Relaxed structures: In2Al3P4As

Films of In2Al3P4As with (100) faces were cut to different thicknesses. Each has the bulk's composition, and bare surfaces. Indices refer to the conventional cell of the ordered crystal (Imm2). The in-plane lattice was held at the bulk's, and all atoms relaxed.

The (100) surface of In2Al3P4As (Imm2), 4.0 Å film, relaxed in PBEsol (VASP):
20
Lattice="5.6606 0 0 0 20.0145 0 0 0 15.0059" pbc="T T F"
As 4.107 0 5.811
P 4.104 4.236 6.259
P 4.104 15.779 6.259
P 3.887 8.068 6.569
P 3.887 11.946 6.569
In 3.068 2.073 6.996
In 3.068 17.941 6.996
Al 3.06 6.021 7.328
Al 3.06 13.994 7.328
Al 0.203 0 7.451
Al 3.033 10.007 7.555
Al 0.23 3.987 7.678
Al 0.23 16.028 7.678
In 0.238 7.934 8.01
In 0.238 12.081 8.01
P 1.057 1.939 8.437
P 1.057 18.076 8.437
P 1.274 5.771 8.747
P 1.274 14.243 8.747
As 1.276 10.007 9.194

The (100) surface of In2Al3P4As (Imm2), 6.0 Å film, relaxed in PBEsol (VASP):
30
Lattice="5.6606 0 0 0 20.0145 0 0 0 17.0118" pbc="T T F"
As 4.39 0 6.216
P 4.132 8.019 6.235
P 4.132 11.995 6.235
P 4.327 4.209 6.379
P 4.327 15.805 6.379
In 3.011 2.117 6.833
Al 3.084 10.007 6.839
In 3.011 17.897 6.833
Al 3.055 6.078 6.921
Al 3.055 13.936 6.921
Al 5.434 0 8.506
P 1.07 2.03 8.506
Al 5.42 4.057 8.506
P 1.304 5.908 8.506
In 5.379 7.92 8.506
As 1.306 10.007 8.506
In 5.379 12.094 8.506
P 1.304 14.107 8.506
Al 5.42 15.957 8.506
P 1.07 17.984 8.506
Al 3.055 6.078 10.091
Al 3.055 13.936 10.091
In 3.011 2.117 10.179
Al 3.084 10.007 10.173
In 3.011 17.897 10.179
P 4.327 4.209 10.633
P 4.327 15.805 10.633
As 4.39 0 10.796
P 4.132 8.019 10.777
P 4.132 11.995 10.777

The (100) surface of In2Al3P4As (Imm2), 8.0 Å film, relaxed in PBEsol (VASP):
40
Lattice="5.6606 0 0 0 20.0145 0 0 0 19.0178" pbc="T T F"
As 4.378 0 6.023
P 4.332 4.251 6.343
P 4.119 8.036 6.329
P 4.119 11.978 6.329
P 4.332 15.764 6.343
In 3.11 2.118 6.857
In 3.11 17.896 6.857
Al 3.101 6.081 7.078
Al 3.125 10.007 7.073
Al 3.101 13.934 7.078
Al 5.561 0 8.189
P 1.138 2.025 8.412
Al 5.521 4.044 8.364
Al 5.521 15.971 8.364
P 1.138 17.989 8.412
In 5.478 7.921 8.485
In 5.478 12.093 8.485
P 1.361 5.885 8.631
P 1.361 14.13 8.631
As 1.375 10.007 8.741
As 4.205 0 10.277
P 4.192 4.122 10.386
P 4.192 15.892 10.386
In 2.647 2.086 10.533
In 2.647 17.928 10.533
P 3.968 7.982 10.605
P 3.968 12.033 10.605
Al 2.691 5.963 10.654
Al 2.691 14.051 10.654
Al 2.73 10.007 10.829
Al 0.294 0 11.945
Al 0.271 3.926 11.94
Al 0.271 16.088 11.94
In 0.279 7.889 12.16
In 0.279 12.125 12.16
P 1.289 1.971 12.688
P 1.501 5.756 12.675
P 1.501 14.258 12.675
P 1.289 18.044 12.688
As 1.548 10.007 12.995
